Relaxed structures: SnSi3CGe3

Biaxial strain was applied to SnSi3CGe3 in the (001) plane. Positive strain is tensile. Indices refer to the conventional cell of the ordered crystal (Pm). The atoms and the rest of the lattice relaxed, so that the only stress is the imposed one.

SnSi3CGe3 (Pm), relaxed in r2SCAN (VASP):
{"group": "Pm", "cell": {"a": 6.625, "b": 3.78, "c": 6.717, "beta": 109.27}, "sites": [["C", "1b", 0.3601, 0.5, 0.6041], ["Ge", "1a", 0.3645, 0, 0.1466], ["Ge", "1a", 0.8766, 0, 0.6227], ["Ge", "1b", 0.8955, 0.5, 0.1365], ["Si", "1a", 0.0003, 0, 0.9944], ["Si", "1a", 0.4709, 0, 0.5216], ["Si", "1b", 0.0433, 0.5, 0.5133], ["Sn", "1b", 0.4889, 0.5, 0.9609]]}

SnSi3CGe3 (Pm), relaxed in PBEsol (GPAW):
{"group": "Pm", "cell": {"a": 6.597, "b": 3.763, "c": 6.73, "beta": 108.99}, "sites": [["C", "1b", 0.3613, 0.5, 0.6046], ["Ge", "1a", 0.3665, 0, 0.1503], ["Ge", "1a", 0.8724, 0, 0.6187], ["Ge", "1b", 0.8975, 0.5, 0.1381], ["Si", "1a", 0.4674, 0, 0.5264], ["Si", "1a", 0, 0, 0.9899], ["Si", "1b", 0.0451, 0.5, 0.514], ["Sn", "1b", 0.4897, 0.5, 0.9581]]}

SnSi3CGe3 (Pm), +1% biaxial strain in the (001) plane, relaxed in r2SCAN (VASP):
{"group": "Pm", "cell": {"a": 6.691, "b": 3.818, "c": 6.7, "beta": 109.57}, "sites": [["C", "1b", 0.3598, 0.5, 0.6054], ["Ge", "1a", 0.3628, 0, 0.1449], ["Ge", "1a", 0.8773, 0, 0.6212], ["Ge", "1b", 0.8954, 0.5, 0.1349], ["Si", "1a", 0.4711, 0, 0.5216], ["Si", "1a", 0.9999, 0, 0.9945], ["Si", "1b", 0.0444, 0.5, 0.5137], ["Sn", "1b", 0.4893, 0.5, 0.9637]]}

SnSi3CGe3 (Pm), +1% biaxial strain in the (001) plane, relaxed in PBEsol (GPAW):
{"group": "Pm", "cell": {"a": 6.662, "b": 3.801, "c": 6.707, "beta": 109.31}, "sites": [["C", "1b", 0.3612, 0.5, 0.6058], ["Ge", "1a", 0.3647, 0, 0.1483], ["Ge", "1a", 0.8731, 0, 0.617], ["Ge", "1b", 0.8973, 0.5, 0.1364], ["Si", "1a", 0.4677, 0, 0.5264], ["Si", "1a", 0.9996, 0, 0.9902], ["Si", "1b", 0.0462, 0.5, 0.5146], ["Sn", "1b", 0.4903, 0.5, 0.9613]]}

SnSi3CGe3 (Pm), +2% biaxial strain in the (001) plane, relaxed in r2SCAN (VASP):
{"group": "Pm", "cell": {"a": 6.685, "b": 3.856, "c": 6.757, "beta": 109.86}, "sites": [["C", "1b", 0.6066, 0.5, 0.3591], ["Ge", "1a", 0.1432, 0, 0.3615], ["Ge", "1a", 0.6199, 0, 0.8778], ["Ge", "1b", 0.1335, 0.5, 0.8955], ["Si", "1a", 0.5215, 0, 0.471], ["Si", "1a", 0.9948, 0, 0.9998], ["Si", "1b", 0.5142, 0.5, 0.0452], ["Sn", "1b", 0.9664, 0.5, 0.49]]}

SnSi3CGe3 (Pm), +2% biaxial strain in the (001) plane, relaxed in PBEsol (GPAW):
{"group": "Pm", "cell": {"a": 6.686, "b": 3.838, "c": 6.728, "beta": 109.62}, "sites": [["C", "1b", 0.6068, 0.5, 0.3608], ["Ge", "1a", 0.1465, 0, 0.3631], ["Ge", "1a", 0.6155, 0, 0.8738], ["Ge", "1b", 0.1347, 0.5, 0.897], ["Si", "1a", 0.5264, 0, 0.4679], ["Si", "1a", 0.9907, 0, 0.9994], ["Si", "1b", 0.5152, 0.5, 0.0472], ["Sn", "1b", 0.9641, 0.5, 0.4908]]}

SnSi3CGe3 (Pm), +3% biaxial strain in the (001) plane, relaxed in r2SCAN (VASP):
{"group": "Pm", "cell": {"a": 6.669, "b": 3.893, "c": 6.823, "beta": 110.13}, "sites": [["C", "1b", 0.6076, 0.5, 0.3584], ["Ge", "1a", 0.1417, 0, 0.3602], ["Ge", "1a", 0.6185, 0, 0.8786], ["Ge", "1b", 0.132, 0.5, 0.8954], ["Si", "1a", 0.5216, 0, 0.471], ["Si", "1a", 0.9951, 0, 0.9997], ["Si", "1b", 0.5146, 0.5, 0.0462], ["Sn", "1b", 0.9689, 0.5, 0.4904]]}

SnSi3CGe3 (Pm), +3% biaxial strain in the (001) plane, relaxed in PBEsol (GPAW):
{"group": "Pm", "cell": {"a": 6.666, "b": 3.876, "c": 6.794, "beta": 109.92}, "sites": [["C", "1b", 0.6076, 0.5, 0.3601], ["Ge", "1a", 0.1448, 0, 0.3618], ["Ge", "1a", 0.6141, 0, 0.8746], ["Ge", "1b", 0.1331, 0.5, 0.8967], ["Si", "1a", 0.5265, 0, 0.468], ["Si", "1a", 0.9914, 0, 0.9993], ["Si", "1b", 0.5159, 0.5, 0.0483], ["Sn", "1b", 0.9667, 0.5, 0.4913]]}

SnSi3CGe3 (Pm), +3% biaxial strain in the (001) plane, other dimensions held, relaxed in r2SCAN (VASP):
{"group": "Pm", "cell": {"a": 6.738, "b": 3.893, "c": 6.823, "beta": 109.8}, "sites": [["C", "1b", 0.607, 0.5, 0.3581], ["Ge", "1a", 0.142, 0, 0.3608], ["Ge", "1a", 0.6213, 0, 0.8798], ["Ge", "1b", 0.1331, 0.5, 0.8951], ["Si", "1a", 0.5204, 0, 0.471], ["Si", "1a", 0.9958, 0, 0.0001], ["Si", "1b", 0.5142, 0.5, 0.0457], ["Sn", "1b", 0.9663, 0.5, 0.4895]]}

SnSi3CGe3 (Pm), +3% biaxial strain in the (001) plane, other dimensions held, relaxed in PBEsol (GPAW):
{"group": "Pm", "cell": {"a": 6.752, "b": 3.876, "c": 6.794, "beta": 109.51}, "sites": [["C", "1b", 0.6068, 0.5, 0.3597], ["Ge", "1a", 0.145, 0, 0.3624], ["Ge", "1a", 0.618, 0, 0.8764], ["Ge", "1b", 0.1346, 0.5, 0.8961], ["Si", "1a", 0.5247, 0, 0.4682], ["Si", "1a", 0.9923, 0, 0.9997], ["Si", "1b", 0.5152, 0.5, 0.0476], ["Sn", "1b", 0.9634, 0.5, 0.4899]]}
